Relaxed structures: Ti6Pb2O

In Ti6Pb2O, every Ti atom was replaced by V, Ge, Zr or Sn. Each began in the structure of Ti6Pb2O, and the atoms and the lattice relaxed within its symmetry.

Ti6Pb2O (P-3m1), relaxed in PBEsol (VASP):
{"group": "P-3m1", "cell": {"a": 5.936, "c": 4.76}, "sites": [["O", "1a", 0, 0, 0], ["Pb", "2d", "1/3", "2/3", 0.2392], ["Ti", "6i", 0.1613, 0.3227, 0.737]]}

V6Pb2O (P-3m1), held on the lattice of Ti6Pb2O, relaxed in PBEsol (VASP):
{"group": "P-3m1", "cell": {"a": 5.936, "c": 4.76}, "sites": [["O", "1a", 0, 0, 0], ["Pb", "2d", "1/3", "2/3", 0.2315], ["V", "6i", 0.1507, 0.3013, 0.7184]]}
